Relaxed structures: InP

In InP, one In atom in 16 was replaced by Sr or Y. All runs used one cell of 32 atoms, in which the atoms and the lattice relaxed.

InP (F-43m), relaxed in HSE12:
{"group": "F-43m", "cell": {"a": 5.889}, "sites": [["In", "4a", 0, 0, 0], ["P", "4c", 0.25, 0.25, 0.25]]}

Sr substituting for In in InP (F-43m), 1 in 16, relaxed in r2SCAN:
{"group": "I-43m", "cell": {"a": 11.916}, "sites": [["In", "6b", 0, 0, 0.5], ["In", "24g", 0.002, 0.2534, 0.7466], ["P", "8c", 0.1392, 0.1392, 0.8608], ["P", "24g", 0.1225, 0.1225, 0.3737], ["Sr", "2a", 0, 0, 0]]}

Sr substituting for In in InP (F-43m), 1 in 16, relaxed in PBEsol:
{"group": "I-43m", "cell": {"a": 11.853}, "sites": [["In", "6b", 0, 0, 0.5], ["In", "24g", 0.0019, 0.2534, 0.7466], ["P", "8c", 0.1388, 0.1388, 0.8612], ["P", "24g", 0.1226, 0.1226, 0.3736], ["Sr", "2a", 0, 0, 0]]}

Sr substituting for In in InP (F-43m), 1 in 16, relaxed in r2SCAN+SOC:
{"group": "I-43m", "cell": {"a": 11.912}, "sites": [["In", "6b", 0, 0, 0.5], ["In", "24g", 0.002, 0.2534, 0.7466], ["P", "8c", 0.1392, 0.1392, 0.8608], ["P", "24g", 0.1225, 0.1225, 0.3737], ["Sr", "2a", 0, 0, 0]]}

Sr substituting for In in InP (F-43m), 1 in 16, relaxed in HSE06:
{"group": "I-43m", "cell": {"a": 11.907}, "sites": [["In", "6b", 0, 0, 0.5], ["In", "24g", 0.002, 0.2534, 0.7466], ["P", "8c", 0.1393, 0.1393, 0.8607], ["P", "24g", 0.1226, 0.1226, 0.3737], ["Sr", "2a", 0, 0, 0]]}

Y substituting for In in InP (F-43m), 1 in 16, relaxed in r2SCAN:
{"group": "I-43m", "cell": {"a": 11.867}, "sites": [["In", "6b", 0, 0, 0.5], ["In", "24g", 0.0009, 0.2522, 0.7478], ["P", "8c", 0.1309, 0.1309, 0.8691], ["P", "24g", 0.1238, 0.1238, 0.3743], ["Y", "2a", 0, 0, 0]]}

Y substituting for In in InP (F-43m), 1 in 16, relaxed in PBEsol:
{"group": "I-43m", "cell": {"a": 11.807}, "sites": [["In", "6b", 0, 0, 0.5], ["In", "24g", 0.0008, 0.2521, 0.7479], ["P", "8c", 0.1307, 0.1307, 0.8693], ["P", "24g", 0.1238, 0.1238, 0.3743], ["Y", "2a", 0, 0, 0]]}

Y substituting for In in InP (F-43m), 1 in 16, relaxed in r2SCAN+SOC:
{"group": "I-43m", "cell": {"a": 11.864}, "sites": [["In", "6b", 0, 0, 0.5], ["In", "24g", 0.0009, 0.2522, 0.7478], ["P", "8c", 0.131, 0.131, 0.869], ["P", "24g", 0.1238, 0.1238, 0.3743], ["Y", "2a", 0, 0, 0]]}

Y substituting for In in InP (F-43m), 1 in 16, relaxed in HSE06:
{"group": "I-43m", "cell": {"a": 11.857}, "sites": [["In", "6b", 0, 0, 0.5], ["In", "24g", 0.0008, 0.2522, 0.7478], ["P", "8c", 0.131, 0.131, 0.869], ["P", "24g", 0.1238, 0.1238, 0.3744], ["Y", "2a", 0, 0, 0]]}

Y substituting for In in InP (F-43m), 1 in 16, relaxed in HSE12:
{"group": "I-43m", "cell": {"a": 11.833}, "sites": [["In", "6b", 0, 0, 0.5], ["In", "24g", 0.0008, 0.2523, 0.7477], ["P", "8c", 0.1312, 0.1312, 0.8688], ["P", "24g", 0.1238, 0.1238, 0.3744], ["Y", "2a", 0, 0, 0]]}
